Hexagonal Ni9InSn2 from first principles

This crystal was derived from Ag9InSn2 (P-6m2; itself made from Ag3Sn by substitution) by replacing Ag by Ni.

Method
We optimised the atoms and lattice with plane-wave PBEsol in VASP, keeping the symmetry. We then ran r2SCAN (VASP) on the result. For comparison we relaxed it with the machine-learned potential PET-OMat-S.

Computing times, on virtual CPUs of a shared Intel Xeon server
Method | k-points | One run
PBEsol (VASP) | 12×12×1 | 7.6 min on 2 CPUs
r2SCAN (VASP) | 12×12×1 | 22 min on 6 CPUs
PET-OMat-S | n/a | under 1 s on 1 CPU
One run is the wall time to compute the 12-atom cell from scratch, at fixed geometry with those k-points, plus any analysis of its bands, orbitals and charges, which differs between methods.

A machine-learned potential finds that this structure, once disturbed, distorts and gains at least 299 meV per atom. The density of states is a broadened average over interpolated bands, and can be 20% or more from the value at the Fermi level itself. The spins were started parallel, and another order may lie lower.

Structure
data_Ni9InSn2
_symmetry_space_group_name_H-M 'P-6m2'
_symmetry_Int_Tables_number 187
_cell_length_a 2.906
_cell_length_b 2.906
_cell_length_c 22.307
_cell_angle_alpha 90
_cell_angle_beta 90
_cell_angle_gamma 120
loop_
_atom_site_label
_atom_site_fract_x
_atom_site_fract_y
_atom_site_fract_z
Ni1 0 0 0.1679
Ni2 0.6667 0.3333 0.2454
Ni3 0.6667 0.3333 0.0921
Ni4 0 0 0.5
Ni5 0.6667 0.3333 0.4228
In1 0 0 0
Sn1 0 0 0.3341

Stability
At 0 K, PET-OMat-S finds it unstable, with imaginary vibration in a supercell of 48 atoms (down to 80i cm⁻¹). In PBEsol it is unstable against its elements.

Properties
Formation energy (eV/atom): PBEsol gives 0.316, PET-OMat-S gives 0.320
Spin moment per atom (μB): PBEsol gives 0.28, r2SCAN gives 0.33
Volume per atom (Å³): PBEsol gives 13.60, PET-OMat-S gives 14.11
Bulk modulus (GPa): PET-OMat-S gives 121
Density of states within 0.4 eV of E_F (states/eV per atom): PBEsol gives 1.37, r2SCAN gives 1.04

It has no band gap in PBEsol, and the states at the Fermi level are mainly Ni d.